Relaxed structures: Cu3Sb

The outermost plane of Cu on both faces of a (100) film of Cu3Sb was replaced by Li or Ag. The film has 16 atoms in its cell. They relaxed, at the in-plane lattice that an earlier step gave it.

A (100) film of Cu3Sb, about 9 Å thick, relaxed in PBE:
16
Lattice="5.4749 0 0 0 5.192 0 0 0 19.4182" pbc="T T F"
Sb 2.737 1.752 6.342
Cu 0 1.393 6.646
Cu 1.453 4.509 6.639
Cu 4.022 4.509 6.639
Sb 0 3.37 8.52
Cu 1.449 0.828 8.713
Cu 4.026 0.828 8.713
Cu 2.737 3.586 8.685
Cu 0 1.606 10.734
Cu 1.288 4.364 10.705
Cu 4.187 4.364 10.705
Sb 2.737 1.822 10.898
Cu 1.284 0.683 12.78
Cu 4.19 0.683 12.78
Cu 2.737 3.799 12.772
Sb 0 3.44 13.076

A (100) film of Cu3Sb, about 9 Å thick, with Li for the outermost Cu, relaxed in PBE:
16
Lattice="5.4749 0 0 0 5.192 0 0 0 19.7342" pbc="T T F"
Sb 2.737 1.61 6.524
Li 1.514 4.258 6.546
Li 3.961 4.258 6.546
Li 0 1.655 6.744
Sb 0 3.675 8.641
Cu 1.434 0.774 8.832
Cu 4.041 0.774 8.832
Cu 2.737 3.215 8.975
Cu 0 1.977 10.759
Cu 1.304 4.418 10.902
Cu 4.171 4.418 10.902
Sb 2.737 1.517 11.093
Li 2.737 3.537 12.99
Li 1.223 0.934 13.188
Li 4.252 0.934 13.188
Sb 0 3.582 13.21

A (100) film of Cu3Sb, about 9 Å thick, with Ag for the outermost Cu, relaxed in PBE:
16
Lattice="5.4749 0 0 0 5.192 0 0 0 19.7342" pbc="T T F"
Ag 0 1.607 6.201
Ag 1.373 4.267 6.353
Ag 4.102 4.267 6.353
Sb 2.737 1.643 6.503
Cu 1.414 0.755 8.795
Cu 4.061 0.755 8.795
Sb 0 3.385 8.769
Cu 2.737 3.663 8.887
Cu 0 1.529 10.847
Cu 1.323 4.437 10.939
Cu 4.152 4.437 10.939
Sb 2.737 1.807 10.965
Sb 0 3.549 13.231
Ag 1.365 0.925 13.381
Ag 4.11 0.925 13.381
Ag 2.737 3.585 13.533
